Relaxed structures: Ge8SSe2Te5

In Ge8SSe2Te5, one Te atom in 10 (site 1 of 5) was replaced by I or Bi. All runs used one cell of 32 atoms, in which the atoms and the lattice relaxed.

Ge8SSe2Te5 (P1), relaxed in r2SCAN (doubtful: the cells may differ in a second way, such as a distortion that only some of them made, so their differences needn't come from the stated change):
32
Lattice="-6.7447 2.0332 -0.0265 0.1829 8.7374 0.3899 -4.6268 -2.9475 -14.4368" pbc="T T T"
Ge -11.326 -0.675 -14.412
Ge -11.234 3.693 -14.217
Se -6.428 -0.942 -13.734
Se -6.336 3.427 -13.539
Ge -8.039 1.669 -12.57
Ge -7.948 6.037 -12.375
Te -9.982 3.497 -11.741
Te -9.891 7.865 -11.546
Ge -5.061 -0.428 -10.672
Ge -4.97 3.94 -10.477
Te -6.956 1.454 -9.924
Te -6.864 5.822 -9.729
Ge -8.661 3.924 -8.745
Ge -8.57 8.293 -8.55
Te -3.934 -0.62 -8.135
Te -3.843 3.749 -7.94
Ge -5.593 1.818 -6.882
Ge -5.501 6.187 -6.687
Te -7.589 3.706 -6.168
Te -7.497 8.075 -5.973
Ge -2.587 -0.226 -5.055
Ge -2.496 4.143 -4.86
Se -4.554 1.606 -4.524
Se -4.463 5.975 -4.329
Ge -6.214 4.333 -3.41
Ge -6.123 8.702 -3.215
S -1.276 3.899 -2.715
S -1.184 8.268 -2.521
Ge -2.852 2.238 -1.677
Ge -2.761 6.606 -1.482
Te -4.829 4.109 -0.917
Te -4.737 8.478 -0.722

Bi substituting for Te (site 1 of 5) in Ge8SSe2Te5 (P1), 1 in 10, relaxed in r2SCAN (doubtful: the cells may differ in a second way, such as a distortion that only some of them made, so their differences needn't come from the stated change):
32
Lattice="-6.8488 2.1694 0.2649 -0.1193 8.2833 -0.1559 -3.6892 -1.7346 -15.0286" pbc="T T T"
Ge -3.913 6.241 -15.113
Ge -4.011 2.23 -14.955
Se -5.537 4.356 -14.455
Se -5.65 0.393 -14.206
Ge -7.547 2.255 -13.007
Ge -7.676 6.464 -13.03
Te -9.452 8.544 -12.424
Te -9.423 4.426 -12.335
Ge -4.565 0.239 -11.082
Ge -4.619 4.353 -11.15
Te -6.355 2.298 -10.464
Te -6.412 6.451 -10.525
Ge -8.371 4.489 -9.061
Ge -8.47 8.632 -9.109
Te -3.349 4.376 -8.705
Te -3.281 0.241 -8.642
Ge -5.278 6.545 -7.111
Ge -5.339 2.497 -6.959
Te -7.157 4.551 -6.563
Bi -7.216 8.614 -6.589
Ge -2.094 -0.004 -5.294
Ge -2.498 4.538 -5.198
Se -4.085 6.553 -4.831
Se -4.237 2.585 -4.66
Ge -6.096 3.995 -3.555
Ge -6.518 8.416 -3.478
S -0.836 0.03 -3.254
S -1.366 4.647 -3.091
Ge -3.014 6.141 -1.735
Ge -3.095 2.055 -1.452
Te -4.852 4.175 -1.042
Te -5.105 8.401 -1.008

Bi substituting for Te (site 1 of 5) in Ge8SSe2Te5 (P1), 1 in 10, relaxed in PBEsol (doubtful: the cells may differ in a second way, such as a distortion that only some of them made, so their differences needn't come from the stated change):
32
Lattice="-6.7531 2.0555 0.0849 -0.0417 8.0873 -0.042 -4.092 -1.9259 -14.2496" pbc="T T T"
Se -5.837 0.091 -13.58
Se -5.857 4.123 -13.595
Ge -7.742 2.119 -12.45
Ge -7.774 6.177 -12.483
Te -9.569 4.154 -11.758
Te -9.6 8.198 -11.781
Ge -4.796 0.103 -10.613
Ge -4.826 4.136 -10.637
Te -6.581 2.114 -9.877
Te -6.594 6.162 -9.899
Ge -8.554 4.175 -8.764
Ge -8.596 8.209 -8.795
Te -3.581 0.086 -8.11
Te -3.607 4.127 -8.129
Ge -5.471 2.142 -6.734
Ge -5.458 6.167 -6.749
Bi -7.412 8.188 -6.25
Te -7.366 4.167 -6.216
Ge -2.399 -0.037 -4.926
Ge -2.499 4.134 -4.929
Se -4.341 2.17 -4.42
Se -4.306 6.136 -4.417
Ge -6.184 3.904 -3.438
Ge -6.353 8.055 -3.417
S -1.074 -0.027 -2.87
S -1.194 4.147 -2.874
Ge -2.94 2.016 -1.667
Ge -2.941 6.035 -1.707
Te -4.797 4.041 -0.991
Te -4.827 8.1 -1.017
Ge -0.144 4.025 -0.026
Ge -0.142 8.045 -0.043
